Relaxed structures: SiC

Biaxial strain was applied to SiC in the (0001) plane. Positive strain is tensile. The atoms and the rest of the lattice relaxed, so that the only stress is the imposed one.

SiC (P63mc), -1.2% biaxial strain in the (0001) plane, relaxed in r2SCAN (VASP):
{"group": "P6_3mc", "cell": {"a": 3.04, "c": 10.095}, "sites": [["C", "2a", 0, 0, 0.1871], ["C", "2b", "1/3", "2/3", 0.4377], ["Si", "2a", 0, 0, 0.0004], ["Si", "2b", "1/3", "2/3", 0.2504]]}

SiC (P63mc), -1.2% biaxial strain in the (0001) plane, relaxed in PBEsol+D3(BJ) (GPAW):
{"group": "P6_3mc", "cell": {"a": 3.029, "c": 10.065}, "sites": [["C", "2a", 0, 0, 0.187], ["C", "2b", "1/3", "2/3", 0.4376], ["Si", "2a", 0, 0, 0.0004], ["Si", "2b", "1/3", "2/3", 0.2505]]}

SiC (P63mc), -1.2% biaxial strain in the (0001) plane, relaxed in SCAN+rVV10 (VASP):
{"group": "P6_3mc", "cell": {"a": 3.036, "c": 10.084}, "sites": [["C", "2a", 0, 0, 0.1871], ["C", "2b", "1/3", "2/3", 0.4377], ["Si", "2a", 0, 0, 0.0003], ["Si", "2b", "1/3", "2/3", 0.2503]]}

SiC (P63mc), -1.2% biaxial strain in the (0001) plane, relaxed in LDA (SIESTA):
{"group": "P6_3mc", "cell": {"a": 3.032, "c": 10.068}, "sites": [["C", "2a", 0, 0, 0.187], ["C", "2b", "1/3", "2/3", 0.4376], ["Si", "2a", 0, 0, 0.0004], ["Si", "2b", "1/3", "2/3", 0.2504]]}

SiC (P63mc), -2.4% biaxial strain in the (0001) plane, relaxed in r2SCAN (VASP):
{"group": "P6_3mc", "cell": {"a": 3.003, "c": 10.118}, "sites": [["C", "2a", 0, 0, 0.1867], ["C", "2b", "1/3", "2/3", 0.4373], ["Si", "2a", 0, 0, 0.0008], ["Si", "2b", "1/3", "2/3", 0.2508]]}

SiC (P63mc), -2.4% biaxial strain in the (0001) plane, relaxed in PBEsol+D3(BJ) (GPAW):
{"group": "P6_3mc", "cell": {"a": 2.993, "c": 10.095}, "sites": [["C", "2a", 0, 0, 0.1865], ["C", "2b", "1/3", "2/3", 0.437], ["Si", "2a", 0, 0, 0.001], ["Si", "2b", "1/3", "2/3", 0.251]]}

SiC (P63mc), -2.4% biaxial strain in the (0001) plane, relaxed in SCAN+rVV10 (VASP):
{"group": "P6_3mc", "cell": {"a": 2.999, "c": 10.107}, "sites": [["C", "2a", 0, 0, 0.1868], ["C", "2b", "1/3", "2/3", 0.4373], ["Si", "2a", 0, 0, 0.0007], ["Si", "2b", "1/3", "2/3", 0.2507]]}

SiC (P63mc), -2.4% biaxial strain in the (0001) plane, relaxed in LDA (SIESTA):
{"group": "P6_3mc", "cell": {"a": 2.995, "c": 10.095}, "sites": [["C", "2a", 0, 0, 0.1866], ["C", "2b", "1/3", "2/3", 0.4371], ["Si", "2a", 0, 0, 0.0009], ["Si", "2b", "1/3", "2/3", 0.2509]]}

SiC (P63mc), -3.6% biaxial strain in the (0001) plane, relaxed in r2SCAN (VASP):
{"group": "P6_3mc", "cell": {"a": 2.966, "c": 10.141}, "sites": [["C", "2a", 0, 0, 0.1863], ["C", "2b", "1/3", "2/3", 0.4368], ["Si", "2a", 0, 0, 0.0012], ["Si", "2b", "1/3", "2/3", 0.2512]]}

SiC (P63mc), -3.6% biaxial strain in the (0001) plane, relaxed in PBEsol+D3(BJ) (GPAW):
{"group": "P6_3mc", "cell": {"a": 2.956, "c": 10.126}, "sites": [["C", "2a", 0, 0, 0.186], ["C", "2b", "1/3", "2/3", 0.4365], ["Si", "2a", 0, 0, 0.0015], ["Si", "2b", "1/3", "2/3", 0.2515]]}

SiC (P63mc), -3.6% biaxial strain in the (0001) plane, relaxed in LDA (SIESTA):
{"group": "P6_3mc", "cell": {"a": 2.958, "c": 10.123}, "sites": [["C", "2a", 0, 0, 0.1861], ["C", "2b", "1/3", "2/3", 0.4365], ["Si", "2a", 0, 0, 0.0015], ["Si", "2b", "1/3", "2/3", 0.2514]]}

SiC (P63mc), -3.6% biaxial strain in the (0001) plane, other dimensions held, relaxed in r2SCAN (VASP):
{"group": "P6_3mc", "cell": {"a": 2.966, "c": 10.074}, "sites": [["C", "2a", 0, 0, 0.1864], ["C", "2b", "1/3", "2/3", 0.4369], ["Si", "2a", 0, 0, 0.0011], ["Si", "2b", "1/3", "2/3", 0.2511]]}

SiC (P63mc), -3.6% biaxial strain in the (0001) plane, other dimensions held, relaxed in PBEsol+D3(BJ) (GPAW):
{"group": "P6_3mc", "cell": {"a": 2.956, "c": 10.037}, "sites": [["C", "2a", 0, 0, 0.1862], ["C", "2b", "1/3", "2/3", 0.4367], ["Si", "2a", 0, 0, 0.0013], ["Si", "2b", "1/3", "2/3", 0.2513]]}

SiC (P63mc), -3.6% biaxial strain in the (0001) plane, other dimensions held, relaxed in SCAN+rVV10 (VASP):
{"group": "P6_3mc", "cell": {"a": 2.962, "c": 10.062}, "sites": [["C", "2a", 0, 0, 0.1865], ["C", "2b", "1/3", "2/3", 0.437], ["Si", "2a", 0, 0, 0.001], ["Si", "2b", "1/3", "2/3", 0.251]]}

SiC (P63mc), -3.6% biaxial strain in the (0001) plane, other dimensions held, relaxed in LDA (SIESTA):
{"group": "P6_3mc", "cell": {"a": 2.958, "c": 10.044}, "sites": [["C", "2a", 0, 0, 0.1863], ["C", "2b", "1/3", "2/3", 0.4367], ["Si", "2a", 0, 0, 0.0013], ["Si", "2b", "1/3", "2/3", 0.2512]]}
